Relaxed structures: CaAl2Se4

In CaAl2Se4, a fraction x of the Se atoms was replaced by S. Every composition used one cell of 14 atoms with 8 of these sites, and the atoms and the lattice relaxed.

CaAl2Se4 (Cccm), relaxed in LDA (CP2K):
{"group": "Cccm", "cell": {"a": 6.147, "b": 10.405, "c": 10.429}, "sites": [["Al", "8l", 0.0019, 0.2635, 0.5], ["Ca", "4a", 0, 0, 0.25], ["Se", "8k", 0.25, 0.25, 0.3245], ["Se", "8l", 0.2294, 0.0757, 0]]}

CaAl2Se3S (Ccc2), relaxed in PBEsol (our DFT code):
{"group": "Ccc2", "cell": {"a": 6.123, "b": 10.427, "c": 10.37}, "sites": [["Al", "8d", 0.006, 0.2615, 0.4962], ["Ca", "4a", 0, 0, 0.2509], ["S", "4c", 0.25, 0.25, 0.3317], ["Se", "4c", 0.25, 0.25, 0.6769], ["Se", "8d", 0.233, 0.0754, 0.999]]}

Ca2Al4Se3S5 (P1), relaxed in r2SCAN (our DFT code):
14
Lattice="3.0073 -5.2099 0.0101 3.0328 5.2248 -0.0041 0.0103 -0.0142 10.3684" pbc="T T T"
Se 4.614 0.82 0.034
Al 2.994 -2.443 0.072
S 1.362 -0.895 0.052
Al 2.988 2.533 0.056
S 4.502 -2.577 1.754
Ca 3.028 5.191 2.6
S 1.533 -2.594 3.459
Al 3.017 -2.444 5.167
S 4.671 -0.901 5.167
Se 1.446 0.812 5.158
Al 3.092 2.521 5.162
S 1.532 -2.587 6.876
Ca 3.044 5.194 7.747
Se 4.508 -2.596 8.582

Ca2Al4Se3S5 (P1), relaxed in PBEsol (our DFT code):
14
Lattice="2.9922 -5.1065 0.0058 3.0251 5.1255 0.0008 0.0113 -0.0049 10.2035" pbc="T T T"
S 1.342 -0.831 0.042
Se 4.596 0.764 0.031
Al 2.977 -2.382 0.071
Al 2.97 2.481 0.059
S 4.477 -2.528 1.769
Ca 3.024 5.1 2.561
S 1.532 -2.541 3.361
Al 3.01 -2.376 5.083
S 4.666 -0.831 5.085
Se 1.445 0.757 5.08
Al 3.09 2.469 5.083
S 1.531 -2.538 6.805
Ca 3.034 5.101 7.629
Se 4.484 -2.535 8.402

Ca2Al4Se3S5 (P1), relaxed in LDA (CP2K):
14
Lattice="2.9663 -5.062 0.0046 2.9975 5.08 0.0018 0.0109 -0.0028 10.1083" pbc="T T T"
S 1.323 -0.825 0.042
Se 4.561 0.756 0.032
Al 2.953 -2.35 0.072
Al 2.941 2.446 0.061
S 4.438 -2.508 1.757
Ca 2.998 5.062 2.538
S 1.518 -2.519 3.324
Al 2.981 -2.343 5.032
S 4.633 -0.825 5.036
Se 1.424 0.75 5.033
Al 3.064 2.435 5.034
S 1.517 -2.517 6.741
Ca 3.005 5.062 7.561
Se 4.444 -2.511 8.322

Ca2Al4SeS7 (Pm), relaxed in PBEsol (our DFT code):
{"group": "Pm", "cell": {"a": 5.841, "b": 10.066, "c": 5.887, "beta": 119.0}, "sites": [["Al", "1a", 0.2644, 0, 0.7352], ["Al", "1a", 0.7408, 0, 0.266], ["Al", "1b", 0.2673, 0.5, 0.7348], ["Al", "1b", 0.73, 0.5, 0.2509], ["Ca", "2c", 0.0068, 0.2468, 0.009], ["S", "1a", 0.3118, 0, 0.1468], ["S", "1a", 0.6939, 0, 0.8552], ["S", "1b", 0.1469, 0.5, 0.3089], ["S", "2c", 0.0018, 0.1703, 0.501], ["S", "2c", 0.4974, 0.3281, 0.9955], ["Se", "1b", 0.8329, 0.5, 0.6914]]}

CaAl2S4 (Cccm), relaxed in LDA (CP2K):
{"group": "Cccm", "cell": {"a": 5.864, "b": 9.896, "c": 9.933}, "sites": [["Al", "8l", 0.0019, 0.2656, 0.5], ["Ca", "4a", 0, 0, 0.25], ["S", "8k", 0.25, 0.25, 0.3284], ["S", "8l", 0.2274, 0.0796, 0]]}
